Relaxed structures: BaAu2SiS3Se

The amount of Mg in BaAu2SiS3Se was varied, by putting it in place of one Au atom (next to 2 S) in cells of 32 and 16 atoms. In each cell the atoms and the lattice relaxed.

Mg substituting for Au (next to 2 S) in BaAu2SiS3Se (P1), 25% Mg, relaxed in r2SCAN:
16
Lattice="-3.3726 0.6466 -5.4378 3.5832 -5.4517 0.2502 -6.5729 -5.8927 5.6571" pbc="T T T"
Ba 0.066 -4.702 -5.121
Se -1.867 -2.068 -4.351
S -4.308 -4.201 -2.625
Si -3.256 -2.346 -2.527
S -0.979 -6.119 -2.246
Mg -6.617 -3.509 -1.64
Au -0.023 -3.281 -1.512
S -5.28 -7.827 -0.703
S -2.053 -2.383 -0.743
Ba -3.062 -5.342 0.144
Se -2.048 -8.462 1.087
Au 0.332 -7.805 2.185
Au -6.369 -6.982 2.232
Si -3.222 -8.339 3.085
S -4.272 -6.417 3.133
S -4.605 -9.962 3.157

Mg substituting for Au (next to 2 S) in BaAu2SiS3Se (P1), 25% Mg, relaxed in PBEsol:
16
Lattice="-3.1038 0.3601 -5.4548 3.5156 -5.4213 -0.1679 -6.3316 -5.3514 5.604" pbc="T T T"
Ba -0.12 -4.644 -5.231
Se -1.839 -1.954 -4.529
S -3.965 -4.295 -2.69
S -1.156 -6.365 -2.643
Si -3.059 -2.384 -2.612
Mg -6.118 -3.323 -1.906
Au 0.099 -3.489 -1.645
S -4.652 -7.777 -1.096
S -1.782 -2.273 -0.885
Ba -2.613 -5.282 -0.02
Se -1.813 -8.456 0.7
Au 0.366 -7.41 1.161
Au -6.039 -6.603 2.029
Si -2.926 -8.052 2.744
S -3.911 -6.116 2.783
S -4.316 -9.664 2.883
